Relaxed structures: PtGeSe

Films of PtGeSe with (100) faces were cut to different thicknesses. Each has the bulk's composition, and bare surfaces. The in-plane lattice was held at the bulk's, and all atoms relaxed.

PtGeSe (Pca21), relaxed in PBEsol (Quantum ESPRESSO):
{"group": "Pca2_1", "cell": {"a": 6.012, "b": 6.054, "c": 5.987}, "sites": [["Ge", "4a", 0.1199, 0.6242, 0.3801], ["Pt", "4a", 0.0075, 0.743, 0.0027], ["Se", "4a", 0.1172, 0.1358, 0.1153]]}

The (100) surface of PtGeSe (Pca21), 6.0 Å film, relaxed in PBEsol (Quantum ESPRESSO):
12
Lattice="6.0541 0 0 0 5.987 0 0 0 17.4508" pbc="T T F"
Se 5.325 2.214 6.547
Se 0.728 5.206 6.546
Pt 4.545 0.041 7.419
Pt 1.509 3.035 7.419
Ge 2.197 0.75 7.681
Ge 3.857 3.744 7.682
Ge 3.857 0.75 9.769
Ge 2.197 3.744 9.77
Pt 1.509 0.041 10.031
Pt 4.545 3.034 10.032
Se 0.728 2.213 10.905
Se 5.325 5.208 10.904

The (100) surface of PtGeSe (Pca21), 9.0 Å film, relaxed in PBEsol (Quantum ESPRESSO):
18
Lattice="6.0541 0 0 0 5.987 0 0 0 20.4601" pbc="T T F"
Se 5.359 2.265 6.447
Ge 2.51 0.883 6.862
Pt 1.568 2.946 7.315
Pt 4.64 0.01 7.374
Se 0.878 5.26 7.671
Ge 3.861 3.676 7.853
Ge 3.77 0.721 9.6
Se 0.777 2.265 9.582
Pt 4.507 2.961 10.211
Pt 1.547 5.955 10.25
Ge 2.284 3.715 10.86
Se 5.277 5.259 10.878
Ge 2.193 0.682 12.607
Se 5.176 2.266 12.789
Pt 1.414 3.004 13.086
Pt 4.487 5.939 13.146
Ge 3.544 3.877 13.598
Se 0.695 5.259 14.013

The (100) surface of PtGeSe (Pca21), 12.0 Å film, relaxed in PBEsol (Quantum ESPRESSO):
24
Lattice="6.0541 0 0 0 5.987 0 0 0 23.4694" pbc="T T F"
Se 5.294 2.309 6.415
Ge 2.451 0.917 6.837
Pt 1.508 2.981 7.279
Pt 4.578 0.038 7.369
Se 0.827 5.29 7.718
Ge 3.801 3.689 7.867
Ge 3.72 0.71 9.586
Se 0.753 2.265 9.555
Pt 4.461 2.947 10.193
Pt 1.502 5.924 10.258
Ge 2.222 3.654 10.935
Se 5.208 5.243 10.908
Ge 2.222 0.66 12.534
Se 5.208 2.25 12.562
Pt 1.502 2.931 13.211
Pt 4.461 5.94 13.276
Ge 3.72 3.703 13.884
Se 0.753 5.258 13.914
Ge 3.801 0.696 15.603
Se 0.827 2.297 15.752
Pt 4.578 3.031 16.1
Pt 1.508 5.974 16.191
Ge 2.451 3.91 16.632
Se 5.294 5.303 17.054
